Relaxed structures: ScTaO4

Films of ScTaO4 with (010) faces were cut to different thicknesses. Each has the bulk's composition, and bare surfaces. Indices refer to the conventional cell of the ordered crystal (P-1). The in-plane lattice was held at the bulk's, and all atoms relaxed.

ScTaO4 (P-1), relaxed in r2SCAN (VASP):
{"group": "P-1", "cell": {"a": 5.001, "b": 5.123, "c": 5.219, "alpha": 90.42, "beta": 99.62, "gamma": 91.07}, "sites": [["O", "2i", 0.0561, 0.8387, 0.848], ["O", "2i", 0.0827, 0.675, 0.3391], ["O", "2i", 0.4329, 0.2277, 0.4734], ["O", "2i", 0.4572, 0.2444, 0.9734], ["Sc", "2i", 0.2784, 0.5395, 0.7092], ["Ta", "2i", 0.2766, 0.9509, 0.2099]]}

The (010) surface of ScTaO4 (P-1), 5.1 Å film, relaxed in r2SCAN (VASP):
12
Lattice="5.2196 0.0124 0 -0.8483 4.929 0 0 0 17.6887" pbc="T T F"
Sc 3.357 1.305 6.836
O 1.561 0.483 6.942
O -0.429 2.561 7.573
O 2.29 2.714 7.743
O 4.287 0.156 8.091
Ta 0.819 1.347 8.467
Ta 3.52 3.405 9.222
O 0.053 4.597 9.597
O 2.049 2.038 9.946
O 4.769 2.191 10.115
O 2.779 4.269 10.747
Sc 0.983 3.447 10.852

The (010) surface of ScTaO4 (P-1), 5.1 Å film, relaxed in PBEsol (VASP):
12
Lattice="5.1824 -0.0001 0 -0.8539 4.9011 0 0 0 17.6887" pbc="T T F"
Sc 3.32 1.288 6.841
O 1.534 0.475 6.935
O 4.734 2.564 7.578
O 2.253 2.696 7.742
O 4.242 0.15 8.1
Ta 0.804 1.345 8.47
Ta 3.493 3.368 9.219
O 0.056 4.563 9.589
O 2.045 2.018 9.947
O 4.746 2.149 10.111
Sc 0.978 3.426 10.847
O 2.764 4.238 10.754

The (010) surface of ScTaO4 (P-1), 10.2 Å film, relaxed in r2SCAN (VASP):
24
Lattice="5.2196 0.0124 0 -0.8483 4.929 0 0 0 22.8006" pbc="T T F"
Sc 3.381 1.339 6.802
O 1.618 0.47 6.971
O -0.401 2.543 7.589
O 2.286 2.71 7.744
O 4.346 0.138 7.965
Ta 0.856 1.3 8.501
Ta 3.531 3.436 9.135
O 0.018 4.54 9.578
O 2.1 2.011 10.007
O 4.702 2.129 10.107
O 2.694 4.407 10.529
Sc 0.901 3.427 11.171
Sc 3.423 1.231 11.63
O 1.63 0.251 12.272
O -0.378 2.529 12.694
O 2.224 2.647 12.793
O 4.306 0.118 13.222
Ta 0.793 1.223 13.665
Ta 3.468 3.359 14.299
O -0.022 4.52 14.835
O 2.037 1.948 15.056
O 4.725 2.115 15.211
O 2.706 4.188 15.829
Sc 0.943 3.319 15.999

The (010) surface of ScTaO4 (P-1), 10.2 Å film, relaxed in PBEsol (VASP):
24
Lattice="5.1824 -0.0001 0 -0.8539 4.9011 0 0 0 22.8006" pbc="T T F"
Sc 3.327 1.317 6.815
O 1.572 0.458 6.966
O -0.436 2.541 7.603
O 2.231 2.687 7.751
O 4.281 0.13 7.99
Ta 0.827 1.291 8.511
Ta 3.488 3.391 9.145
O 0.012 4.505 9.577
O 2.089 1.99 10.011
O 4.675 2.088 10.115
O 2.673 4.374 10.551
Sc 0.885 3.404 11.164
Sc 3.397 1.216 11.637
O 1.61 0.246 12.249
O -0.393 2.531 12.685
O 2.193 2.63 12.789
O 4.27 0.114 13.223
Ta 0.794 1.229 13.655
Ta 3.455 3.328 14.289
O 0.001 4.489 14.811
O 2.051 1.933 15.05
O 4.718 2.079 15.197
O 2.71 4.162 15.834
Sc 0.955 3.303 15.985

The (010) surface of ScTaO4 (P-1), 15.3 Å film, relaxed in r2SCAN (VASP):
36
Lattice="5.2196 0.0124 0 -0.8483 4.929 0 0 0 27.9125" pbc="T T F"
Sc 3.385 1.344 6.798
O 1.627 0.469 6.975
O -0.395 2.548 7.586
O 2.291 2.715 7.737
O 4.353 0.143 7.96
Ta 0.861 1.304 8.5
Ta 3.536 3.442 9.128
O 0.017 4.548 9.584
O 2.105 2.015 10.001
O 4.709 2.137 10.102
O 2.691 4.408 10.517
Sc 0.903 3.429 11.177
Sc 3.443 1.237 11.608
O 1.665 0.256 12.279
O -0.347 2.516 12.703
O 2.24 2.638 12.792
O 4.344 0.118 13.141
Ta 0.828 1.184 13.702
Ta 3.48 3.38 14.211
O -0.036 4.445 14.771
O 2.068 1.926 15.121
O 4.655 2.047 15.209
O 2.643 4.308 15.634
Sc 0.865 3.327 16.305
Sc 3.405 1.135 16.735
O 1.618 0.155 17.395
O -0.401 2.426 17.811
O 2.203 2.548 17.911
O 4.291 0.015 18.328
Ta 0.773 1.122 18.784
Ta 3.447 3.26 19.413
O -0.045 4.42 19.952
O 2.017 1.848 20.175
O 4.703 2.016 20.326
O 2.681 4.095 20.938
Sc 0.923 3.219 21.114

The (010) surface of ScTaO4 (P-1), 15.3 Å film, relaxed in PBEsol (VASP):
36
Lattice="5.1824 -0.0001 0 -0.8539 4.9011 0 0 0 27.9125" pbc="T T F"
Sc 3.327 1.319 6.813
O 1.574 0.456 6.969
O -0.436 2.542 7.601
O 2.23 2.689 7.746
O 4.281 0.133 7.987
Ta 0.827 1.292 8.51
Ta 3.486 3.393 9.141
O 0.006 4.508 9.582
O 2.086 1.991 10.008
O 4.674 2.093 10.113
O 2.664 4.37 10.546
Sc 0.879 3.401 11.173
Sc 3.406 1.22 11.622
O 1.628 0.248 12.258
O -0.374 2.513 12.702
O 2.194 2.614 12.796
O 4.29 0.113 13.158
Ta 0.816 1.184 13.696
Ta 3.45 3.342 14.216
O -0.024 4.412 14.754
O 2.072 1.911 15.117
O 4.64 2.013 15.211
O 2.638 4.278 15.655
Sc 0.861 3.306 16.291
Sc 3.387 1.125 16.739
O 1.603 0.155 17.367
O -0.407 2.433 17.8
O 2.18 2.535 17.904
O 4.261 0.017 18.33
Ta 0.781 1.133 18.772
Ta 3.44 3.234 19.402
O -0.015 4.393 19.925
O 2.036 1.837 20.166
O 4.702 1.984 20.312
O 2.693 4.07 20.944
Sc 0.94 3.206 21.1
